Relaxed structures: Fe3Al

In Fe3Al, one Fe atom in 24 (next to 4 Al and 4 Fe) was replaced by Be, Ca or Sc. All runs used one cell of 32 atoms, in which the atoms and the lattice relaxed.

Be substituting for Fe (next to 4 Al and 4 Fe) in Fe3Al (Fm-3m), 1 in 24, spin-polarized, relaxed in PBEsol:
{"group": "F-43m", "cell": {"a": 11.297}, "sites": [["Al", "16e", 0.1245, 0.1245, 0.3755], ["Al", "16e", 0.1248, 0.1248, 0.8752], ["Be", "4a", 0, 0, 0], ["Fe", "4b", 0, 0, 0.5], ["Fe", "4c", 0.25, 0.25, 0.25], ["Fe", "4d", 0.25, 0.25, 0.75], ["Fe", "16e", 0.1248, 0.1248, 0.1248], ["Fe", "16e", 0.125, 0.125, 0.625], ["Fe", "24f", 0, 0, 0.2494], ["Fe", "24g", 0.0007, 0.25, 0.75]]}

Be substituting for Fe (next to 4 Al and 4 Fe) in Fe3Al (Fm-3m), 1 in 24, spin-polarized, relaxed in r2SCAN (doubtful):
{"group": "F-43m", "cell": {"a": 11.541}, "sites": [["Al", "16e", 0.1228, 0.1228, 0.8772], ["Al", "16e", 0.125, 0.125, 0.375], ["Be", "4a", 0, 0, 0], ["Fe", "4b", 0, 0, 0.5], ["Fe", "4c", 0.25, 0.25, 0.25], ["Fe", "4d", 0.25, 0.25, 0.75], ["Fe", "16e", 0.1246, 0.1246, 0.6246], ["Fe", "16e", 0.1249, 0.1249, 0.1249], ["Fe", "24f", 0, 0, 0.2504], ["Fe", "24g", 0.0013, 0.25, 0.75]]}

Ca substituting for Fe (next to 4 Al and 4 Fe) in Fe3Al (Fm-3m), 1 in 24, spin-polarized, relaxed in PBEsol:
{"group": "F-43m", "cell": {"a": 11.471}, "sites": [["Al", "16e", 0.1246, 0.1246, 0.3754], ["Al", "16e", 0.1335, 0.1335, 0.8665], ["Ca", "4a", 0, 0, 0], ["Fe", "4b", 0, 0, 0.5], ["Fe", "4c", 0.25, 0.25, 0.25], ["Fe", "4d", 0.25, 0.25, 0.75], ["Fe", "16e", 0.1248, 0.1248, 0.6248], ["Fe", "16e", 0.1314, 0.1314, 0.1314], ["Fe", "24f", 0, 0, 0.2532], ["Fe", "24g", 0.0004, 0.25, 0.25]]}

Ca substituting for Fe (next to 4 Al and 4 Fe) in Fe3Al (Fm-3m), 1 in 24, spin-polarized, relaxed in r2SCAN (doubtful):
{"group": "F-43m", "cell": {"a": 11.733}, "sites": [["Al", "16e", 0.1241, 0.1241, 0.3759], ["Al", "16e", 0.1345, 0.1345, 0.8655], ["Ca", "4a", 0, 0, 0], ["Fe", "4b", 0, 0, 0.5], ["Fe", "4c", 0.25, 0.25, 0.25], ["Fe", "4d", 0.25, 0.25, 0.75], ["Fe", "16e", 0.1258, 0.1258, 0.6258], ["Fe", "16e", 0.1326, 0.1326, 0.1326], ["Fe", "24f", 0, 0, 0.2527], ["Fe", "24g", 0.0014, 0.25, 0.25]]}

Sc substituting for Fe (next to 4 Al and 4 Fe) in Fe3Al (Fm-3m), 1 in 24, spin-polarized, relaxed in PBEsol:
{"group": "F-43m", "cell": {"a": 11.411}, "sites": [["Al", "16e", 0.1244, 0.1244, 0.3756], ["Al", "16e", 0.1321, 0.1321, 0.8679], ["Fe", "4b", 0, 0, 0.5], ["Fe", "4c", 0.25, 0.25, 0.25], ["Fe", "4d", 0.25, 0.25, 0.75], ["Fe", "16e", 0.1247, 0.1247, 0.6247], ["Fe", "16e", 0.1289, 0.1289, 0.1289], ["Fe", "24f", 0, 0, 0.25], ["Fe", "24g", 0.001, 0.25, 0.25], ["Sc", "4a", 0, 0, 0]]}

Sc substituting for Fe (next to 4 Al and 4 Fe) in Fe3Al (Fm-3m), 1 in 24, spin-polarized, relaxed in r2SCAN (doubtful):
{"group": "F-43m", "cell": {"a": 11.67}, "sites": [["Al", "16e", 0.1233, 0.1233, 0.3767], ["Al", "16e", 0.1329, 0.1329, 0.8671], ["Fe", "4b", 0, 0, 0.5], ["Fe", "4c", 0.25, 0.25, 0.25], ["Fe", "4d", 0.25, 0.25, 0.75], ["Fe", "16e", 0.1253, 0.1253, 0.6253], ["Fe", "16e", 0.13, 0.13, 0.13], ["Fe", "24f", 0, 0, 0.2498], ["Fe", "24g", 0.0015, 0.25, 0.25], ["Sc", "4a", 0, 0, 0]]}
